Relaxed structures: InGa3N2As2

A uniaxial stress strained InGa3N2As2 along [010]. Positive strain is tensile. Indices refer to the conventional cell of the ordered crystal (Pm). The atoms and the rest of the lattice relaxed, so that the only stress is the imposed one.

InGa3N2As2 (Pm), relaxed in r2SCAN (GPAW):
{"group": "Pm", "cell": {"a": 6.1, "b": 3.67, "c": 6.4, "beta": 90.04}, "sites": [["As", "1a", 0.6386, 0, 0.1698], ["As", "1b", 0.607, 0.5, 0.663], ["Ga", "1a", 0.0444, 0, 0.1621], ["Ga", "1a", 0.4562, 0, 0.8446], ["Ga", "1b", 0.4535, 0.5, 0.3236], ["In", "1b", 0.038, 0.5, 0.6694], ["N", "1a", 0.1325, 0, 0.8548], ["N", "1b", 0.1297, 0.5, 0.3126]]}

InGa3N2As2 (Pm), relaxed in WC (SIESTA):
{"group": "Pm", "cell": {"a": 6.13, "b": 3.68, "c": 6.414, "beta": 90.06}, "sites": [["As", "1a", 0.6398, 0, 0.1709], ["As", "1b", 0.6069, 0.5, 0.6628], ["Ga", "1a", 0.0457, 0, 0.1619], ["Ga", "1a", 0.4547, 0, 0.8457], ["Ga", "1b", 0.451, 0.5, 0.3228], ["In", "1b", 0.0378, 0.5, 0.6687], ["N", "1a", 0.1339, 0, 0.8558], ["N", "1b", 0.1303, 0.5, 0.3115]]}

InGa3N2As2 (Pm), -0.5% uniaxial strain along [010], relaxed in PBE (VASP):
{"group": "Pm", "cell": {"a": 6.174, "b": 3.689, "c": 6.474, "beta": 90.01}, "sites": [["As", "1a", 0.6386, 0, 0.1693], ["As", "1b", 0.6061, 0.5, 0.6618], ["Ga", "1a", 0.0459, 0, 0.1617], ["Ga", "1a", 0.4541, 0, 0.8454], ["Ga", "1b", 0.4508, 0.5, 0.3232], ["In", "1b", 0.0377, 0.5, 0.6698], ["N", "1a", 0.135, 0, 0.8568], ["N", "1b", 0.1317, 0.5, 0.312]]}

InGa3N2As2 (Pm), -0.5% uniaxial strain along [010], relaxed in WC (SIESTA):
{"group": "Pm", "cell": {"a": 6.135, "b": 3.662, "c": 6.427, "beta": 90.02}, "sites": [["As", "1a", 0.6401, 0, 0.1697], ["As", "1b", 0.6069, 0.5, 0.6616], ["Ga", "1a", 0.0458, 0, 0.1623], ["Ga", "1a", 0.4545, 0, 0.8459], ["Ga", "1b", 0.4508, 0.5, 0.3229], ["In", "1b", 0.0375, 0.5, 0.669], ["N", "1a", 0.1341, 0, 0.8565], ["N", "1b", 0.1303, 0.5, 0.312]]}

InGa3N2As2 (Pm), +0.5% uniaxial strain along [010], relaxed in PBE (VASP):
{"group": "Pm", "cell": {"a": 6.164, "b": 3.726, "c": 6.448, "beta": 90.05}, "sites": [["As", "1a", 0.638, 0, 0.1714], ["As", "1b", 0.606, 0.5, 0.6638], ["Ga", "1a", 0.0457, 0, 0.1609], ["Ga", "1a", 0.4545, 0, 0.8448], ["Ga", "1b", 0.4511, 0.5, 0.3228], ["In", "1b", 0.0383, 0.5, 0.6693], ["N", "1a", 0.1348, 0, 0.8555], ["N", "1b", 0.1316, 0.5, 0.3114]]}

InGa3N2As2 (Pm), +0.5% uniaxial strain along [010], relaxed in WC (SIESTA):
{"group": "Pm", "cell": {"a": 6.126, "b": 3.699, "c": 6.4, "beta": 90.1}, "sites": [["As", "1a", 0.6395, 0, 0.1722], ["As", "1b", 0.6068, 0.5, 0.6639], ["Ga", "1a", 0.0456, 0, 0.1615], ["Ga", "1a", 0.4548, 0, 0.8455], ["Ga", "1b", 0.4512, 0.5, 0.3226], ["In", "1b", 0.0381, 0.5, 0.6683], ["N", "1a", 0.1338, 0, 0.855], ["N", "1b", 0.1302, 0.5, 0.3111]]}

InGa3N2As2 (Pm), +1% uniaxial strain along [010], relaxed in PBE (VASP):
{"group": "Pm", "cell": {"a": 6.16, "b": 3.745, "c": 6.435, "beta": 90.07}, "sites": [["As", "1a", 0.6377, 0, 0.1726], ["As", "1b", 0.6059, 0.5, 0.6649], ["Ga", "1a", 0.0455, 0, 0.1606], ["Ga", "1a", 0.4547, 0, 0.8445], ["Ga", "1b", 0.4513, 0.5, 0.3226], ["In", "1b", 0.0385, 0.5, 0.669], ["N", "1a", 0.1347, 0, 0.8549], ["N", "1b", 0.1316, 0.5, 0.3111]]}

InGa3N2As2 (Pm), +1% uniaxial strain along [010], relaxed in r2SCAN (GPAW):
{"group": "Pm", "cell": {"a": 6.091, "b": 3.707, "c": 6.371, "beta": 90.11}, "sites": [["As", "1a", 0.638, 0, 0.1722], ["As", "1b", 0.6069, 0.5, 0.6652], ["Ga", "1a", 0.0441, 0, 0.1615], ["Ga", "1a", 0.4565, 0, 0.8439], ["Ga", "1b", 0.4539, 0.5, 0.3231], ["In", "1b", 0.0386, 0.5, 0.6689], ["N", "1a", 0.1323, 0, 0.8535], ["N", "1b", 0.1296, 0.5, 0.3119]]}

InGa3N2As2 (Pm), +1% uniaxial strain along [010], relaxed in WC (SIESTA):
{"group": "Pm", "cell": {"a": 6.121, "b": 3.717, "c": 6.386, "beta": 90.14}, "sites": [["As", "1a", 0.6392, 0, 0.1734], ["As", "1b", 0.6067, 0.5, 0.6651], ["Ga", "1a", 0.0455, 0, 0.1611], ["Ga", "1a", 0.4551, 0, 0.8452], ["Ga", "1b", 0.4513, 0.5, 0.3224], ["In", "1b", 0.0383, 0.5, 0.668], ["N", "1a", 0.1337, 0, 0.8542], ["N", "1b", 0.1301, 0.5, 0.3106]]}

InGa3N2As2 (Pm), +1% uniaxial strain along [010], other dimensions held, relaxed in PBE (VASP):
{"group": "Pm", "cell": {"a": 6.169, "b": 3.745, "c": 6.461, "beta": 90.03}, "sites": [["As", "1a", 0.6374, 0, 0.1717], ["As", "1b", 0.6056, 0.5, 0.6642], ["Ga", "1a", 0.0457, 0, 0.1607], ["Ga", "1a", 0.4547, 0, 0.8445], ["Ga", "1b", 0.4514, 0.5, 0.3227], ["In", "1b", 0.0385, 0.5, 0.6694], ["N", "1a", 0.1349, 0, 0.8554], ["N", "1b", 0.1319, 0.5, 0.3114]]}

InGa3N2As2 (Pm), +1% uniaxial strain along [010], other dimensions held, relaxed in WC (SIESTA):
{"group": "Pm", "cell": {"a": 6.13, "b": 3.717, "c": 6.414, "beta": 90.07}, "sites": [["As", "1a", 0.6389, 0, 0.1723], ["As", "1b", 0.6065, 0.5, 0.6642], ["Ga", "1a", 0.0457, 0, 0.1613], ["Ga", "1a", 0.4551, 0, 0.8451], ["Ga", "1b", 0.4514, 0.5, 0.3225], ["In", "1b", 0.0383, 0.5, 0.6686], ["N", "1a", 0.1339, 0, 0.8548], ["N", "1b", 0.1304, 0.5, 0.311]]}
